Relaxed structures: NbC

In NbC, every Nb atom was replaced by Ti, Zr, Hf or Ta. Each began in the structure of NbC, and the atoms and the lattice relaxed within its symmetry.

NbC (Fm-3m), relaxed in LDA (GPAW):
{"group": "Fm-3m", "cell": {"a": 4.416}, "sites": [["C", "4a", 0, 0, 0], ["Nb", "4b", 0, 0, 0.5]]}

ZrC (Fm-3m), relaxed in LDA (GPAW):
{"group": "Fm-3m", "cell": {"a": 4.631}, "sites": [["C", "4a", 0, 0, 0], ["Zr", "4b", 0, 0, 0.5]]}

TaC (Fm-3m), relaxed in LDA (GPAW):
{"group": "Fm-3m", "cell": {"a": 4.411}, "sites": [["C", "4a", 0, 0, 0], ["Ta", "4b", 0, 0, 0.5]]}

HfC (Fm-3m), held on the lattice of NbC, relaxed in LDA (GPAW):
{"group": "Fm-3m", "cell": {"a": 4.416}, "sites": [["C", "4a", 0, 0, 0], ["Hf", "4b", 0, 0, 0.5]]}
